Crystal record: Mg3HfPd4 (P4/mmm)

The starting structure is a calculated one from the Alexandria database (agm005965541).

How was it computed?
The geometry is from r2SCAN (VASP, 450 eV cutoff) under symmetry constraints. Values from PBEsol (VASP) and the machine-learned potential PET-OMat-S follow a separate relaxation.

Computing times, on virtual CPUs of a shared Intel Xeon server
Method | k-points | One run
r2SCAN (VASP) | 12×12×3 | 3.8 min on 1 CPU
PBEsol (VASP) | 12×12×3 | 1.8 min on 1 CPU
MS-PBEl (VASP) | 12×12×3 | 4 min on 1 CPU
PET-OMat-S | n/a | under 1 s on 1 CPU
One run is the wall time to compute the 8-atom cell from scratch, at fixed geometry with those k-points, plus any analysis of its bands, orbitals and charges, which differs between methods.

The density of states is a broadened average over interpolated bands, and can be 20% or more from the value at the Fermi level itself.

What does the calculation predict?
Property | r2SCAN | PBEsol | PET-OMat-S
Formation energy (eV/atom) | −0.724 | −0.699 | −0.717
Volume per atom (Å³) | 16.50 | 16.29 | 16.92
Bulk modulus (GPa) | n/a | n/a | 94
Density of states at E_F (states/eV per atom) | 0.46 | 0.51 | n/a
Highest phonon at Γ (cm⁻¹) | n/a | 321 | 282

It has no band gap in r2SCAN, and the states at the Fermi level are mainly Pd d and Pd p.

What is known of its stability?
At 0 K, PBEsol finds almost no stiffness against one strain.

Where are the atoms?
The crystal is tetragonal, P4/mmm (No. 123), with a = 3.263 Å, c = 12.401 Å. Its sites are Mg 1a (0, 0, 0), 2g (0, 0, 0.2426); Pd 2h (1/2, 1/2, 0.1227), 2h (1/2, 1/2, 0.3746); Hf 1b (0, 0, 1/2).